Relaxed structures: Sr2RuNbO6

Biaxial strain was applied to Sr2RuNbO6 in the (001) plane. Positive strain is tensile. The atoms and the rest of the lattice relaxed, so that the only stress is the imposed one.

Sr2RuNbO6 (I4/m), -3% biaxial strain in the (001) plane, spin-polarized, relaxed in PBE (VASP):
{"group": "I4/m", "cell": {"a": 5.476, "c": 8.241}, "sites": [["Nb", "2b", 0, 0, 0.5], ["O", "4e", 0, 0, 0.2526], ["O", "8h", 0.2026, 0.2938, 0.5], ["Ru", "2a", 0, 0, 0], ["Sr", "4d", 0, 0.5, 0.25]]}

Sr2RuNbO6 (I4/m), -4.5% biaxial strain in the (001) plane, spin-polarized, relaxed in PBE (VASP):
{"group": "I4/m", "cell": {"a": 5.391, "c": 8.358}, "sites": [["Nb", "2b", 0, 0, 0.5], ["O", "4e", 0, 0, 0.2527], ["O", "8h", 0.1945, 0.3019, 0.5], ["Ru", "2a", 0, 0, 0], ["Sr", "4d", 0, 0.5, 0.25]]}

Sr2RuNbO6 (I4/m), -4.5% biaxial strain in the (001) plane, other dimensions held, spin-polarized, relaxed in PBE (VASP):
{"group": "I4/m", "cell": {"a": 5.391, "c": 8.046}, "sites": [["Nb", "2b", 0, 0, 0.5], ["O", "4e", 0, 0, 0.2518], ["O", "8h", 0.1995, 0.298, 0.5], ["Ru", "2a", 0, 0, 0], ["Sr", "4d", 0, 0.5, 0.25]]}
